Relaxed structures: In6GaAs3Sb4

Hydrostatic pressure was applied to In6GaAs3Sb4. The atoms and the lattice relaxed at each pressure.

In6GaAs3Sb4 (Cm), relaxed in SOGGA (VASP):
{"group": "Cm", "cell": {"a": 19.215, "b": 4.427, "c": 10.797, "beta": 111.74}, "sites": [["As", "2a", 0.2875, 0, 0.0902], ["As", "2a", 0.3494, 0.5, 0.8282], ["As", "2a", 0.4265, 0, 0.545], ["Ga", "2a", 0.2925, 0, 0.8645], ["In", "2a", 0.0686, 0.5, 0.7028], ["In", "2a", 0.1477, 0, 0.425], ["In", "2a", 0.2187, 0.5, 0.1204], ["In", "2a", 0.3634, 0.5, 0.5924], ["In", "2a", 0.418, 0, 0.2946], ["In", "2a", 0.4892, 0.5, 0.9981], ["Sb", "2a", 0.0662, 0.5, 0.959], ["Sb", "2a", 0.1529, 0, 0.6864], ["Sb", "2a", 0.2231, 0.5, 0.3829], ["Sb", "2a", 0.4963, 0.5, 0.2606]]}

In6GaAs3Sb4 (Cm), at 1 GPa, relaxed in r2SCAN (our DFT code):
{"group": "Cm", "cell": {"a": 19.273, "b": 4.432, "c": 10.822, "beta": 111.77}, "sites": [["As", "2a", 0.2875, 0, 0.0899], ["As", "2a", 0.3496, 0.5, 0.8282], ["As", "2a", 0.4267, 0, 0.5451], ["Ga", "2a", 0.2922, 0, 0.8644], ["In", "2a", 0.0686, 0.5, 0.7032], ["In", "2a", 0.1475, 0, 0.4248], ["In", "2a", 0.2188, 0.5, 0.1208], ["In", "2a", 0.3633, 0.5, 0.5921], ["In", "2a", 0.418, 0, 0.2945], ["In", "2a", 0.4893, 0.5, 0.9982], ["Sb", "2a", 0.0664, 0.5, 0.9594], ["Sb", "2a", 0.1529, 0, 0.6861], ["Sb", "2a", 0.223, 0.5, 0.383], ["Sb", "2a", 0.4962, 0.5, 0.2604]]}

In6GaAs3Sb4 (Cm), at 1 GPa, relaxed in PBEsol (our DFT code):
{"group": "Cm", "cell": {"a": 19.159, "b": 4.414, "c": 10.766, "beta": 111.74}, "sites": [["As", "2a", 0.2874, 0, 0.09], ["As", "2a", 0.3494, 0.5, 0.8283], ["As", "2a", 0.4265, 0, 0.5451], ["Ga", "2a", 0.2925, 0, 0.8643], ["In", "2a", 0.0687, 0.5, 0.7027], ["In", "2a", 0.1478, 0, 0.4248], ["In", "2a", 0.2186, 0.5, 0.1202], ["In", "2a", 0.3634, 0.5, 0.5925], ["In", "2a", 0.4178, 0, 0.2947], ["In", "2a", 0.4893, 0.5, 0.9984], ["Sb", "2a", 0.0661, 0.5, 0.959], ["Sb", "2a", 0.153, 0, 0.6863], ["Sb", "2a", 0.2232, 0.5, 0.3827], ["Sb", "2a", 0.4963, 0.5, 0.2609]]}

In6GaAs3Sb4 (Cm), at 2 GPa, relaxed in r2SCAN (our DFT code):
{"group": "Cm", "cell": {"a": 19.152, "b": 4.406, "c": 10.756, "beta": 111.75}, "sites": [["As", "2a", 0.2874, 0, 0.0895], ["As", "2a", 0.3494, 0.5, 0.8284], ["As", "2a", 0.4266, 0, 0.5455], ["Ga", "2a", 0.2924, 0, 0.8643], ["In", "2a", 0.0687, 0.5, 0.7028], ["In", "2a", 0.1478, 0, 0.4245], ["In", "2a", 0.2186, 0.5, 0.1199], ["In", "2a", 0.3633, 0.5, 0.5927], ["In", "2a", 0.4176, 0, 0.2948], ["In", "2a", 0.4892, 0.5, 0.9988], ["Sb", "2a", 0.0661, 0.5, 0.9591], ["Sb", "2a", 0.1532, 0, 0.6861], ["Sb", "2a", 0.2234, 0.5, 0.3825], ["Sb", "2a", 0.4962, 0.5, 0.2612]]}

In6GaAs3Sb4 (Cm), at 2 GPa, relaxed in PBEsol (our DFT code):
{"group": "Cm", "cell": {"a": 19.039, "b": 4.387, "c": 10.7, "beta": 111.73}, "sites": [["As", "2a", 0.2874, 0, 0.0896], ["As", "2a", 0.3493, 0.5, 0.8286], ["As", "2a", 0.4263, 0, 0.5455], ["Ga", "2a", 0.2927, 0, 0.8643], ["In", "2a", 0.0687, 0.5, 0.7021], ["In", "2a", 0.1481, 0, 0.4246], ["In", "2a", 0.2183, 0.5, 0.1191], ["In", "2a", 0.3635, 0.5, 0.5933], ["In", "2a", 0.4174, 0, 0.2949], ["In", "2a", 0.4892, 0.5, 0.9993], ["Sb", "2a", 0.0658, 0.5, 0.9585], ["Sb", "2a", 0.1533, 0, 0.6862], ["Sb", "2a", 0.2237, 0.5, 0.3821], ["Sb", "2a", 0.4963, 0.5, 0.2619]]}

In6GaAs3Sb4 (Cm), at 4 GPa, relaxed in r2SCAN (our DFT code):
{"group": "Cm", "cell": {"a": 18.935, "b": 4.361, "c": 10.639, "beta": 111.71}, "sites": [["As", "2a", 0.2873, 0, 0.0888], ["As", "2a", 0.3492, 0.5, 0.829], ["As", "2a", 0.4264, 0, 0.5462], ["Ga", "2a", 0.2927, 0, 0.8641], ["In", "2a", 0.0689, 0.5, 0.7019], ["In", "2a", 0.1483, 0, 0.4239], ["In", "2a", 0.2182, 0.5, 0.1181], ["In", "2a", 0.3635, 0.5, 0.5939], ["In", "2a", 0.4169, 0, 0.2953], ["In", "2a", 0.4891, 0.5, 0.0001], ["Sb", "2a", 0.0656, 0.5, 0.9584], ["Sb", "2a", 0.1537, 0, 0.686], ["Sb", "2a", 0.224, 0.5, 0.3815], ["Sb", "2a", 0.4962, 0.5, 0.2628]]}

In6GaAs3Sb4 (Cm), at 4 GPa, relaxed in PBEsol (our DFT code):
{"group": "Cm", "cell": {"a": 18.824, "b": 4.34, "c": 10.583, "beta": 111.69}, "sites": [["As", "2a", 0.2871, 0, 0.0888], ["As", "2a", 0.3491, 0.5, 0.8294], ["As", "2a", 0.4262, 0, 0.5462], ["Ga", "2a", 0.2932, 0, 0.8642], ["In", "2a", 0.0689, 0.5, 0.701], ["In", "2a", 0.1487, 0, 0.424], ["In", "2a", 0.2177, 0.5, 0.117], ["In", "2a", 0.3637, 0.5, 0.5947], ["In", "2a", 0.4165, 0, 0.2953], ["In", "2a", 0.4891, 0.5, 0.0009], ["Sb", "2a", 0.0651, 0.5, 0.9574], ["Sb", "2a", 0.154, 0, 0.6862], ["Sb", "2a", 0.2245, 0.5, 0.3811], ["Sb", "2a", 0.4964, 0.5, 0.2639]]}

In6GaAs3Sb4 (Cm), at 4 GPa, relaxed in SOGGA (VASP):
{"group": "Cm", "cell": {"a": 18.756, "b": 4.329, "c": 10.55, "beta": 111.66}, "sites": [["As", "2a", 0.287, 0, 0.0884], ["As", "2a", 0.349, 0.5, 0.8298], ["As", "2a", 0.426, 0, 0.5465], ["Ga", "2a", 0.2934, 0, 0.8643], ["In", "2a", 0.0689, 0.5, 0.7002], ["In", "2a", 0.1491, 0, 0.4239], ["In", "2a", 0.2174, 0.5, 0.1157], ["In", "2a", 0.3639, 0.5, 0.5955], ["In", "2a", 0.4159, 0, 0.2954], ["In", "2a", 0.489, 0.5, 0.0018], ["Sb", "2a", 0.0646, 0.5, 0.9567], ["Sb", "2a", 0.1543, 0, 0.6862], ["Sb", "2a", 0.225, 0.5, 0.3805], ["Sb", "2a", 0.4964, 0.5, 0.2651]]}
